Tetragonal In2SSe2 from first principles

The starting structure is a calculated one from the Alexandria database (agm002237893).

Structure relaxed by r2SCAN in a DFT program. Also run on that structure: the hybrid HSE06. Relaxed separately: PBEsol and the machine-learned potential SevenNet-l3i5.

Computing times, on virtual CPUs of a shared AMD EPYC server
Method | k-points | One run
r2SCAN | 5×5×5 | 1.8 min on 1 CPU
PBEsol | 5×5×5 | 69 s on 1 CPU
r2SCAN+D4 | 5×5×5 | 49 s on 1 CPU
HSE06 | 3×3×3 | 45 s on 2 CPUs
HISS | 3×3×3 | 44 s on 2 CPUs
SevenNet-l3i5 | n/a | under 1 s on 1 CPU
One run is the wall time to compute the 10-atom cell from scratch, at fixed geometry with those k-points, plus any analysis of its bands, orbitals and charges, which differs between methods.

The formation energy's elemental references include the S8 molecule.

data_In2SSe2
_symmetry_space_group_name_H-M 'I41md'
_symmetry_Int_Tables_number 109
_cell_length_a 7.483
_cell_length_b 7.483
_cell_length_c 12.142
_cell_angle_alpha 90
_cell_angle_beta 90
_cell_angle_gamma 90
loop_
_atom_site_label
_atom_site_fract_x
_atom_site_fract_y
_atom_site_fract_z
S1 0 0 0.3837
Se1 0.2575 0 0.7144
In1 0.2618 0 0.4999

In has 1 S at 2.41 and 3 Se at 2.61 to 2.66 Å.

Band gap (eV): r2SCAN gives 1.86, HSE06 gives 2.33, PBEsol gives 1.36
Formation energy (eV/atom): r2SCAN gives −0.670, PBEsol gives −0.472, SevenNet-l3i5 gives −0.512
Volume per atom (Å³): r2SCAN gives 34.00, PBEsol gives 33.17, SevenNet-l3i5 gives 35.36
Mean static permittivity: r2SCAN gives 7.8, PBEsol gives 8.5
Harmonic-mean electron mass (m_e): r2SCAN gives 0.242
Harmonic-mean hole mass (m_e): r2SCAN gives 0.52
Mean electronic permittivity: r2SCAN gives 4.82, PBEsol gives 5.47

In r2SCAN the gap is direct; the valence edge is mainly Se p; the conduction edge is mainly In s and Se p.

At 0 K, r2SCAN finds no imaginary vibration at the zone centre, though SevenNet-l3i5 finds almost no stiffness against one strain.